PdPtAgGa (I4/mmm)

This crystal was built from Pt2AgGa (P4/mmm) by replacing 50% of the Pt by Pd in an ordered pattern.

We optimised the atoms and lattice with plane-wave r2SCAN, keeping the symmetry. For comparison we relaxed it with the hybrid HSE06, PBEsol and the machine-learned potential SevenNet-l3i5.

Computing times, on virtual CPUs of a shared AMD EPYC server
Method | k-points | One run
r2SCAN | 9×9×9 | 1.7 min on 1 CPU
PBEsol | 9×9×9 | 56 s on 1 CPU
r2SCAN+SOC | 9×9×9 | 2.2 min on 2 CPUs
HSE06 | 7×7×7 | 65 s on 8 CPUs
SevenNet-l3i5 | n/a | under 1 s on 1 CPU
One run is the wall time to compute the 8-atom cell from scratch, at fixed geometry with those k-points, plus any analysis of its bands, orbitals and charges, which differs between methods.

HSE06 tends to make a metal's bands too wide and its moments too large, so a GGA is often nearer to measurement. The density of states is a broadened average over interpolated bands, and can be 20% or more from the value at the Fermi level itself.

Tetragonal, I4/mmm (No. 139), with a = 4.126 Å, c = 14.383 Å
Ga 4d (0, 1/2, 1/4)
Ag 4c (0, 1/2, 0)
Pd 4e (0, 0, 0.1381)
Pt 4e (0, 0, 0.3569)

At 0 K, r2SCAN finds no imaginary vibration at the zone centre. Its r2SCAN energy of mixing from Pt2AgGa and Pd2AgGa in the P4/mmm structure is −16 meV/atom.

Property | Method and value
Formation energy (eV/atom) | r2SCAN gives −0.460, HSE06 gives −0.570, PBEsol gives −0.442, SevenNet-l3i5 gives −0.436
Volume per atom (Å³) | r2SCAN gives 15.30, HSE06 gives 15.39, PBEsol gives 14.96, SevenNet-l3i5 gives 15.93
Bulk modulus (GPa) | HSE06 gives 147, PBEsol gives 174, SevenNet-l3i5 gives 144
Density of states within 0.4 eV of E_F (states/eV per atom) | r2SCAN gives 0.26, HSE06 gives 0.21, PBEsol gives 0.27
Shear modulus (GPa) | PBEsol gives 55, SevenNet-l3i5 gives 30
Debye temperature from elasticity (K) | PBEsol gives 278, SevenNet-l3i5 gives 207

It has no band gap in r2SCAN. It has none in HSE06 either.